Relaxed structures: CrFeSi2

Superlattices of CrFeSi2 and CrFeGe2 were built with (001) interfaces. Each has n planes of Si and then n of Ge, and n was varied. Each stands free: its atoms and lattice relaxed, so the two kinds of layer share one in-plane lattice. The two pure crystals are given unstrained, in the same structure.

CrFeSi2 (Fm-3m), spin-polarized, relaxed in LDA (GPAW) (doubtful):
{"group": "Fm-3m", "cell": {"a": 5.536}, "sites": [["Cr", "4a", 0, 0, 0], ["Fe", "4b", 0, 0, 0.5], ["Si", "8c", 0.25, 0.25, 0.25]]}

CrFeGe2 (Fm-3m), spin-polarized, relaxed in LDA (GPAW):
{"group": "Fm-3m", "cell": {"a": 5.765}, "sites": [["Cr", "4a", 0, 0, 0], ["Fe", "4b", 0, 0, 0.5], ["Ge", "8c", 0.25, 0.25, 0.25]]}
